Relaxed structures: InSn

In InSn, every Sn atom was replaced by Al, Ga or Sb. Each began in the structure of InSn, and the atoms and the lattice relaxed within its symmetry.

InSn (P21/m), relaxed in PBEsol (our DFT code):
{"group": "P2_1/m", "cell": {"a": 3.479, "b": 4.452, "c": 6.742, "beta": 92.71}, "sites": [["In", "2e", 0.2529, 0.25, 0.3758], ["Sn", "2e", 0.2459, 0.25, 0.8726]]}

InSn (P21/m), relaxed in BEEF-vdW (VASP):
{"group": "P2_1/m", "cell": {"a": 3.577, "b": 4.613, "c": 7.007, "beta": 92.99}, "sites": [["In", "2e", 0.251, 0.25, 0.3764], ["Sn", "2e", 0.2467, 0.25, 0.8789]]}

InSn (P21/m), relaxed in r2SCAN (our DFT code):
{"group": "P2_1/m", "cell": {"a": 3.518, "b": 4.512, "c": 6.785, "beta": 93.55}, "sites": [["In", "2e", 0.2529, 0.25, 0.3758], ["Sn", "2e", 0.2448, 0.25, 0.8731]]}

InAl (Pmmn), unstable to distortion according to a learned potential, relaxed in PBEsol (our DFT code):
{"group": "Pmmn", "origin": 2, "cell": {"a": 3.056, "b": 3.867, "c": 7.247}, "sites": [["Al", "2a", 0.25, 0.25, 0.9067], ["In", "2a", 0.25, 0.25, 0.3483]]}

InGa (P21/m), relaxed in PBEsol (our DFT code):
{"group": "P2_1/m", "cell": {"a": 3.195, "b": 4.097, "c": 6.67, "beta": 94.71}, "sites": [["Ga", "2e", 0.2551, 0.25, 0.9003], ["In", "2e", 0.236, 0.25, 0.3566]]}

InGa (P21/m), relaxed in BEEF-vdW (VASP):
{"group": "P2_1/m", "cell": {"a": 3.317, "b": 4.276, "c": 6.878, "beta": 95.27}, "sites": [["Ga", "2e", 0.2584, 0.25, 0.8995], ["In", "2e", 0.2349, 0.25, 0.3564]]}

InSb (P21/m), relaxed in PBEsol (our DFT code):
{"group": "P2_1/m", "cell": {"a": 3.062, "b": 5.292, "c": 6.669, "beta": 90.68}, "sites": [["In", "2e", 0.1943, 0.25, 0.389], ["Sb", "2e", 0.0058, 0.25, 0.8832]]}

InSb (P21/m), relaxed in BEEF-vdW (VASP):
{"group": "P2_1/m", "cell": {"a": 3.169, "b": 5.437, "c": 6.911, "beta": 91.16}, "sites": [["In", "2e", 0.2272, 0.25, 0.3906], ["Sb", "2e", 0.0081, 0.25, 0.8894]]}

InAl (P21/m), held on the lattice of InSn, relaxed in PBEsol (our DFT code):
{"group": "P2_1/m", "cell": {"a": 3.48, "b": 4.451, "c": 6.741, "beta": 92.72}, "sites": [["Al", "2e", 0.2482, 0.25, 0.9157], ["In", "2e", 0.2336, 0.25, 0.3644]]}

InAl (P21/m), held on the lattice of InSn, relaxed in BEEF-vdW (VASP):
{"group": "P2_1/m", "cell": {"a": 3.578, "b": 4.61, "c": 7.012, "beta": 92.92}, "sites": [["Al", "2e", 0.2558, 0.25, 0.9398], ["In", "2e", 0.209, 0.25, 0.3654]]}

InAl (P21/m), held on the lattice of InSn, relaxed in r2SCAN (our DFT code):
{"group": "P2_1/m", "cell": {"a": 3.522, "b": 4.497, "c": 6.794, "beta": 93.23}, "sites": [["Al", "2e", 0.2451, 0.25, 0.9499], ["In", "2e", 0.1789, 0.25, 0.374]]}
